Relaxed structures: Si5Ge3

In Si5Ge3, every Si atom was replaced by C, Al or Sn. Each began in the structure of Si5Ge3, and the atoms and the lattice relaxed within its symmetry.

Si5Ge3 (P1), relaxed in PBEsol (our DFT code):
8
Lattice="-3.35 3.3569 3.3574 3.3566 -3.35 3.357 3.3564 3.3563 -3.3504" pbc="T T T"
Ge 2.362 1.025 -0.962
Si 4.346 -0.96 0.986
Si 1.017 1.005 1.049
Ge 2.384 4.322 0.966
Si 1.014 -0.982 2.33
Si 4.309 0.986 2.354
Si 2.362 2.353 2.396
Ge 2.364 -1.001 4.337

Si5Ge3 (P1), relaxed in HISS+SOC (our DFT code):
8
Lattice="-3.3552 3.3556 3.3578 3.3574 -3.3546 3.359 3.3575 3.3569 -3.3568" pbc="T T T"
Ge 2.355 1.035 -0.977
Si 4.363 -0.985 0.998
Si 1.022 1.009 1.048
Ge 2.361 4.338 0.98
Si 1.023 -0.993 2.328
Si 4.328 0.996 2.335
Si 2.347 2.336 2.375
Ge 2.354 -1.015 4.353

Si5Ge3 (P1), relaxed in optB88-vdW (CP2K):
8
Lattice="-3.4102 3.4178 3.4193 3.4194 -3.4108 3.4215 3.4193 3.4199 -3.4123" pbc="T T T"
Ge 2.399 1.064 -0.983
Si 4.447 -0.986 1.016
Ge 2.413 4.417 0.999
Si 1.05 1.029 1.086
Si 1.045 -1 2.362
Si 4.397 1.016 2.377
Si 2.392 2.373 2.43
Ge 2.4 -1.034 4.428

Ge3C5 (P1), relaxed in r2SCAN (our DFT code):
8
Lattice="-3.48 2.8301 3.8548 2.3702 -2.5262 2.4292 3.4402 2.4851 -3.5536" pbc="T T T"
C 3.235 -0.538 0.672
Ge 1.689 3.547 0.863
C 3.226 0.835 1.305
C 1.892 1.548 1.304
Ge -1.071 1.68 1.324
C 0.733 0.834 1.505
C 0.686 -0.621 1.868
Ge -1.069 3.871 2.08

Ge3C5 (P1), relaxed in HSE06 (our DFT code):
8
Lattice="-3.4891 2.8319 3.8554 2.3544 -2.5198 2.4035 3.4473 2.4765 -3.5483" pbc="T T T"
C 3.222 -0.534 0.657
Ge 1.681 3.543 0.858
C 3.214 0.836 1.295
C 1.881 1.548 1.297
Ge -1.08 1.672 1.331
C 0.729 0.835 1.499
C 0.681 -0.622 1.848
Ge -1.077 3.877 2.058

Ge3C5 (P1), relaxed in HISS+SOC (our DFT code):
8
Lattice="-3.4818 2.808 3.8414 2.3305 -2.5063 2.3833 3.4415 2.4673 -3.5428" pbc="T T T"
C 3.205 -0.544 0.663
Ge 1.673 3.524 0.846
C 3.197 0.834 1.282
C 1.862 1.541 1.282
Ge -1.087 1.659 1.327
C 0.717 0.833 1.485
C 0.669 -0.627 1.828
Ge -1.076 3.857 2.015

Ge3C5 (P1), relaxed in optB88-vdW (CP2K):
8
Lattice="-3.5128 2.8594 3.9039 2.4054 -2.5559 2.4745 3.4732 2.5149 -3.6014" pbc="T T T"
C 3.277 -0.542 0.686
Ge 1.708 3.586 0.876
C 3.263 0.837 1.317
C 1.921 1.551 1.321
Ge -1.072 1.709 1.337
C 0.752 0.837 1.528
C 0.695 -0.618 1.906
Ge -1.08 3.914 2.137

Al5Ge3 (P1), relaxed in r2SCAN (our DFT code) (doubtful: it relaxed to a cell whose proportions differ from the given one's by over 8%):
8
Lattice="-3.6123 2.0939 4.9043 3.6741 -2.3346 5.2247 3.595 2.4257 -5.1906" pbc="T T T"
Al 1.335 3.442 -1.82
Ge 2.37 1.254 -1.148
Al 1.218 0.669 1.083
Ge 2.358 3.007 1.432
Al 2.489 1.591 3.609
Al 1.165 -0.584 3.957
Ge 2.402 -1.474 6.104
Al 1.29 0.835 6.537

Al5Ge3 (P1), relaxed in HSE06 (our DFT code) (doubtful: it relaxed to a cell whose proportions differ from the given one's by over 8%):
8
Lattice="-3.6366 2.0751 4.912 3.6703 -2.3421 5.2245 3.6206 2.4338 -5.2118" pbc="T T T"
Al 1.334 3.438 -1.798
Ge 2.397 1.254 -1.142
Al 1.202 0.643 1.078
Ge 2.372 2.977 1.374
Al 2.487 1.573 3.582
Al 1.166 -0.592 3.946
Ge 2.386 -1.464 6.114
Al 1.275 0.839 6.544

Al5Ge3 (P1), relaxed in HISS+SOC (our DFT code) (doubtful: it relaxed to a cell whose proportions differ from the given one's by over 8%):
8
Lattice="-3.6275 2.0479 4.9451 3.6719 -2.3197 5.2713 3.6103 2.4091 -5.2509" pbc="T T T"
Al 1.338 3.428 -1.837
Ge 2.388 1.273 -1.139
Al 1.196 0.638 1.058
Ge 2.369 2.953 1.412
Al 2.495 1.531 3.594
Al 1.167 -0.605 4.004
Ge 2.387 -1.476 6.153
Al 1.278 0.806 6.617

Sn5Ge3 (P1), relaxed in PBEsol (our DFT code):
8
Lattice="-3.8756 3.7506 3.7736 3.7413 -3.8821 3.7699 3.7598 3.7653 -3.9048" pbc="T T T"
Ge 2.819 1.069 -1.025
Sn 0.696 0.76 0.632
Ge 2.331 4.899 1.053
Ge -0.938 2.842 1.221
Sn 4.922 1.045 2.411
Sn 2.542 2.648 2.499
Sn 1.138 -0.99 2.885
Sn 0.992 2.262 4.878

Sn5Ge3 (P1), relaxed in r2SCAN (our DFT code):
8
Lattice="-3.8777 3.808 3.804 3.8126 -3.8852 3.8155 3.8149 3.8218 -3.8805" pbc="T T T"
Sn 1.217 5.002 -1.168
Sn 4.897 2.611 -1.125
Sn 1.011 1.08 0.949
Ge -1.15 2.754 1.148
Sn 2.672 2.74 2.597
Ge -1.179 4.824 2.59
Ge -1.225 1.152 4.996
Sn 1.066 2.509 4.957

Sn5Ge3 (P1), relaxed in HSE06 (our DFT code):
8
Lattice="-3.887 3.7771 3.7769 3.7767 -3.9029 3.7916 3.7811 3.7963 -3.902" pbc="T T T"
Ge 2.741 1.141 -1.131
Sn 0.805 0.884 0.76
Ge 2.379 4.833 0.988
Ge -1.058 2.784 1.267
Sn 4.878 0.985 2.437
Sn 2.786 2.877 2.739
Sn 1.207 -1.118 2.798
Sn 0.945 2.296 4.809

Sn5Ge3 (P1), relaxed in HISS+SOC (our DFT code):
8
Lattice="-3.8602 3.7589 3.7553 3.7582 -3.8758 3.7695 3.7588 3.7738 -3.8716" pbc="T T T"
Ge 2.707 1.131 -1.143
Sn 0.805 0.883 0.762
Ge 2.394 4.806 0.991
Ge -1.071 2.756 1.252
Sn 4.854 0.989 2.451
Sn 2.793 2.88 2.749
Sn 1.197 -1.132 2.763
Sn 0.948 2.316 4.786

Al5Ge3 (P1), held on the lattice of Si5Ge3, relaxed in PBEsol (our DFT code):
8
Lattice="-3.3501 3.357 3.3574 3.3566 -3.3499 3.3569 3.3564 3.3562 -3.3504" pbc="T T T"
Al 4.429 1.917 -1.404
Ge 2.378 2.997 0.379
Al 3.949 -1.399 1.441
Al 4.461 1.435 1.436
Al 0.574 1.446 1.922
Ge -1.233 3.519 3.027
Al 2.728 3.153 3.143
Ge 2.879 0.392 3.519

Al5Ge3 (P1), held on the lattice of Si5Ge3, relaxed in HSE06 (our DFT code):
8
Lattice="-3.3659 3.3688 3.3702 3.3699 -3.3649 3.3704 3.3697 3.3687 -3.3664" pbc="T T T"
Al 4.42 1.908 -1.405
Ge 1.886 0.208 -0.148
Ge 2.535 3.053 0.359
Al 4.524 1.483 1.428
Al 0.533 1.49 1.912
Al 2.613 3.093 3.119
Ge 3.192 0.271 3.489
Al 0.533 1.989 4.747

Al5Ge3 (P1), held on the lattice of Si5Ge3, relaxed in HISS+SOC (our DFT code):
8
Lattice="-3.3547 3.3555 3.3575 3.3574 -3.3547 3.3593 3.3573 3.3573 -3.3566" pbc="T T T"
Al 4.383 1.823 -1.442
Ge 1.856 0.199 -0.081
Ge 2.486 2.85 0.302
Al 3.838 -1.255 1.385
Al 4.604 1.593 1.417
Al 0.578 1.356 2.011
Al 2.621 3.17 3.03
Ge 3.144 0.344 3.464
